Relaxed structures: HfZr2VN4

In HfZr2VN4, every V atom was replaced by Al, Si or Mo. Each began in the structure of HfZr2VN4, and the atoms and the lattice relaxed within its symmetry.

HfZr2VN4 (Pmm2), spin-polarized, relaxed in r2SCAN (VASP):
{"group": "Pmm2", "cell": {"a": 3.203, "b": 4.499, "c": 6.322}, "sites": [["Hf", "1d", 0.5, 0.5, 0.7427], ["N", "1b", 0, 0.5, 0.5076], ["N", "1b", 0, 0.5, 0.993], ["N", "1c", 0.5, 0, 0.2566], ["N", "1c", 0.5, 0, 0.7444], ["V", "1a", 0, 0, 0.4972], ["Zr", "1a", 0, 0, 0.0019], ["Zr", "1d", 0.5, 0.5, 0.2566]]}

HfZr2AlN4 (Pmm2), relaxed in PBEsol (VASP):
{"group": "Pmm2", "cell": {"a": 3.097, "b": 4.457, "c": 6.362}, "sites": [["Al", "1a", 0, 0, 0.5003], ["Hf", "1d", 0.5, 0.5, 0.7495], ["N", "1b", 0, 0.5, 0.505], ["N", "1b", 0, 0.5, 0.9915], ["N", "1c", 0.5, 0, 0.2849], ["N", "1c", 0.5, 0, 0.7196], ["Zr", "1a", 0, 0, 0.0025], ["Zr", "1d", 0.5, 0.5, 0.2467]]}

HfZr2SiN4 (Pmm2), unstable to distortion according to a learned potential, relaxed in PBEsol (VASP):
{"group": "Pmm2", "cell": {"a": 3.006, "b": 4.464, "c": 6.483}, "sites": [["Hf", "1d", 0.5, 0.5, 0.7525], ["N", "1b", 0, 0.5, 0.5047], ["N", "1b", 0, 0.5, 0.9911], ["N", "1c", 0.5, 0, 0.3044], ["N", "1c", 0.5, 0, 0.7017], ["Si", "1a", 0, 0, 0.4996], ["Zr", "1a", 0, 0, 0.0022], ["Zr", "1d", 0.5, 0.5, 0.2438]]}

HfZr2MoN4 (Pmm2), unstable to distortion according to a learned potential, relaxed in r2SCAN (VASP):
{"group": "Pmm2", "cell": {"a": 3.189, "b": 4.521, "c": 6.376}, "sites": [["Hf", "1d", 0.5, 0.5, 0.7443], ["Mo", "1a", 0, 0, 0.4778], ["N", "1b", 0, 0.5, 0.5173], ["N", "1b", 0, 0.5, 0.9965], ["N", "1c", 0.5, 0, 0.2443], ["N", "1c", 0.5, 0, 0.7503], ["Zr", "1a", 0, 0, 0.0042], ["Zr", "1d", 0.5, 0.5, 0.2653]]}
